Relaxed structures: Cs2MnF6

Biaxial strain was applied to Cs2MnF6 in the (0001) plane. Positive strain is tensile. The atoms and the rest of the lattice relaxed, so that the only stress is the imposed one.

Cs2MnF6 (P-3m1), spin-polarized, relaxed in PBEsol (VASP):
{"group": "P-3m1", "cell": {"a": 6.06, "c": 4.991}, "sites": [["Cs", "2d", "1/3", "2/3", 0.7039], ["F", "6i", 0.1434, 0.2869, 0.2054], ["Mn", "1a", 0, 0, 0]]}

Cs2MnF6 (P-3m1), spin-polarized, relaxed in LDA (GPAW):
{"group": "P-3m1", "cell": {"a": 5.926, "c": 4.754}, "sites": [["Cs", "2d", "1/3", "2/3", 0.7005], ["F", "6i", 0.1449, 0.2898, 0.2124], ["Mn", "1a", 0, 0, 0]]}

Cs2MnF6 (P-3m1), spin-polarized, relaxed in mBEEF (VASP):
{"group": "P-3m1", "cell": {"a": 6.217, "c": 5.057}, "sites": [["Cs", "2d", "1/3", "2/3", 0.699], ["F", "6i", 0.1398, 0.2796, 0.2028], ["Mn", "1a", 0, 0, 0]]}

Cs2MnF6 (P-3m1), -2% biaxial strain in the (0001) plane, spin-polarized, relaxed in PBEsol (VASP):
{"group": "P-3m1", "cell": {"a": 5.939, "c": 5.099}, "sites": [["Cs", "2d", "1/3", "2/3", 0.6983], ["F", "6i", 0.1458, 0.2917, 0.2019], ["Mn", "1a", 0, 0, 0]]}

Cs2MnF6 (P-3m1), -2% biaxial strain in the (0001) plane, spin-polarized, relaxed in LDA (GPAW):
{"group": "P-3m1", "cell": {"a": 5.807, "c": 4.874}, "sites": [["Cs", "2d", "1/3", "2/3", 0.6948], ["F", "6i", 0.1474, 0.2947, 0.208], ["Mn", "1a", 0, 0, 0]]}

Cs2MnF6 (P-3m1), -1% biaxial strain in the (0001) plane, spin-polarized, relaxed in PBEsol (VASP):
{"group": "P-3m1", "cell": {"a": 5.999, "c": 5.042}, "sites": [["Cs", "2d", "1/3", "2/3", 0.7012], ["F", "6i", 0.1446, 0.2893, 0.2038], ["Mn", "1a", 0, 0, 0]]}

Cs2MnF6 (P-3m1), -1% biaxial strain in the (0001) plane, spin-polarized, relaxed in LDA (GPAW):
{"group": "P-3m1", "cell": {"a": 5.867, "c": 4.81}, "sites": [["Cs", "2d", "1/3", "2/3", 0.698], ["F", "6i", 0.1461, 0.2923, 0.2104], ["Mn", "1a", 0, 0, 0]]}

Cs2MnF6 (P-3m1), +1% biaxial strain in the (0001) plane, spin-polarized, relaxed in PBEsol (VASP):
{"group": "P-3m1", "cell": {"a": 6.121, "c": 4.945}, "sites": [["Cs", "2d", "1/3", "2/3", 0.7065], ["F", "6i", 0.1423, 0.2846, 0.2069], ["Mn", "1a", 0, 0, 0]]}

Cs2MnF6 (P-3m1), +1% biaxial strain in the (0001) plane, spin-polarized, relaxed in LDA (GPAW):
{"group": "P-3m1", "cell": {"a": 5.985, "c": 4.698}, "sites": [["Cs", "2d", "1/3", "2/3", 0.7032], ["F", "6i", 0.1437, 0.2875, 0.2145], ["Mn", "1a", 0, 0, 0]]}

Cs2MnF6 (P-3m1), +2% biaxial strain in the (0001) plane, spin-polarized, relaxed in PBEsol (VASP) (doubtful):
{"group": "P-3m1", "cell": {"a": 6.181, "c": 4.905}, "sites": [["Cs", "2d", "1/3", "2/3", 0.709], ["F", "6i", 0.1412, 0.2823, 0.2081], ["Mn", "1a", 0, 0, 0]]}

Cs2MnF6 (P-3m1), +2% biaxial strain in the (0001) plane, spin-polarized, relaxed in LDA (GPAW):
{"group": "P-3m1", "cell": {"a": 6.044, "c": 4.651}, "sites": [["Cs", "2d", "1/3", "2/3", 0.7053], ["F", "6i", 0.1426, 0.2852, 0.2161], ["Mn", "1a", 0, 0, 0]]}

Cs2MnF6 (P-3m1), +2% biaxial strain in the (0001) plane, spin-polarized, relaxed in mBEEF (VASP):
{"group": "P-3m1", "cell": {"a": 6.343, "c": 4.97}, "sites": [["Cs", "2d", "1/3", "2/3", 0.7025], ["F", "6i", 0.1375, 0.275, 0.2056], ["Mn", "1a", 0, 0, 0]]}

Cs2MnF6 (P-3m1), +2% biaxial strain in the (0001) plane, other dimensions held, spin-polarized, relaxed in PBEsol (VASP):
{"group": "P-3m1", "cell": {"a": 6.181, "c": 4.991}, "sites": [["Cs", "2d", "1/3", "2/3", 0.7101], ["F", "6i", 0.141, 0.2821, 0.205], ["Mn", "1a", 0, 0, 0]]}

Cs2MnF6 (P-3m1), +2% biaxial strain in the (0001) plane, other dimensions held, spin-polarized, relaxed in LDA (GPAW):
{"group": "P-3m1", "cell": {"a": 6.044, "c": 4.754}, "sites": [["Cs", "2d", "1/3", "2/3", 0.7038], ["F", "6i", 0.1425, 0.2851, 0.2121], ["Mn", "1a", 0, 0, 0]]}
